Relaxed structures: Zr2S3Se

In Zr2S3Se at 12 GPa, every Zr atom was replaced by Si, Sn or Hf. Each began in the structure of Zr2S3Se, and the atoms and the lattice relaxed at 12 GPa within its symmetry.

Zr2S3Se (Fmm2), at 12 GPa, relaxed in r2SCAN+D3(BJ):
{"group": "Fmm2", "cell": {"a": 5.959, "b": 8.795, "c": 7.774}, "sites": [["S", "4a", 0, 0, 0.6516], ["S", "8c", 0, 0.1628, 0.9986], ["Se", "4a", 0, 0, 0.3536], ["Zr", "8b", 0.25, 0.25, 0.2469]]}

Si2S3Se (Fmm2), at 12 GPa, relaxed in r2SCAN+D3(BJ):
{"group": "Fmm2", "cell": {"a": 5.798, "b": 9.191, "c": 6.935}, "sites": [["S", "4a", 0, 0, 0.6542], ["S", "8c", 0, 0.1732, 0.9986], ["Se", "4a", 0, 0, 0.3465], ["Si", "8b", 0.25, 0.25, 0.2491]]}

Si2S3Se (Fmm2), at 12 GPa, relaxed in rVV10:
{"group": "Fmm2", "cell": {"a": 5.882, "b": 9.469, "c": 7.043}, "sites": [["S", "4a", 0, 0, 0.6547], ["S", "8c", 0, 0.1723, 0.9993], ["Se", "4a", 0, 0, 0.3473], ["Si", "8b", 0.25, 0.25, 0.2477]]}

Si2S3Se (Fmm2), at 12 GPa, relaxed in HSE06+D3(BJ):
{"group": "Fmm2", "cell": {"a": 5.703, "b": 8.95, "c": 6.886}, "sites": [["S", "4a", 0, 0, 0.6556], ["S", "8c", 0, 0.1714, 0.9989], ["Se", "4a", 0, 0, 0.3462], ["Si", "8b", 0.25, 0.25, 0.2483]]}

Sn2S3Se (Fmm2), at 12 GPa, relaxed in r2SCAN+D3(BJ):
{"group": "Fmm2", "cell": {"a": 6.458, "b": 9.47, "c": 7.493}, "sites": [["S", "4a", 0, 0, 0.6467], ["S", "8c", 0, 0.1611, 0.9989], ["Se", "4a", 0, 0, 0.357], ["Sn", "8b", 0.25, 0.25, 0.2473]]}

Sn2S3Se (Fmm2), at 12 GPa, relaxed in rVV10:
{"group": "Fmm2", "cell": {"a": 6.584, "b": 9.597, "c": 7.629}, "sites": [["S", "4a", 0, 0, 0.6468], ["S", "8c", 0, 0.157, 0.9991], ["Se", "4a", 0, 0, 0.3579], ["Sn", "8b", 0.25, 0.25, 0.2466]]}

Sn2S3Se (Fmm2), at 12 GPa, relaxed in HSE06+D3(BJ):
{"group": "Fmm2", "cell": {"a": 6.383, "b": 9.315, "c": 7.429}, "sites": [["S", "4a", 0, 0, 0.6473], ["S", "8c", 0, 0.1608, 0.9989], ["Se", "4a", 0, 0, 0.3567], ["Sn", "8b", 0.25, 0.25, 0.2472]]}

Hf2S3Se (Fmm2), at 12 GPa, relaxed in r2SCAN+D3(BJ) (doubtful):
{"group": "Fmm2", "cell": {"a": 5.907, "b": 8.682, "c": 7.795}, "sites": [["Hf", "8b", 0.25, 0.25, 0.2466], ["S", "4a", 0, 0, 0.6565], ["S", "8c", 0, 0.1648, 0.9986], ["Se", "4a", 0, 0, 0.3492]]}

Hf2S3Se (Fmm2), at 12 GPa, relaxed in rVV10:
{"group": "Fmm2", "cell": {"a": 5.988, "b": 8.71, "c": 7.986}, "sites": [["Hf", "8b", 0.25, 0.25, 0.2458], ["S", "4a", 0, 0, 0.6611], ["S", "8c", 0, 0.1655, 0.9985], ["Se", "4a", 0, 0, 0.3464]]}

Hf2S3Se (Fmm2), at 12 GPa, relaxed in HSE06+D3(BJ):
{"group": "Fmm2", "cell": {"a": 5.843, "b": 8.585, "c": 7.714}, "sites": [["Hf", "8b", 0.25, 0.25, 0.2466], ["S", "4a", 0, 0, 0.6544], ["S", "8c", 0, 0.1629, 0.9985], ["Se", "4a", 0, 0, 0.3514]]}
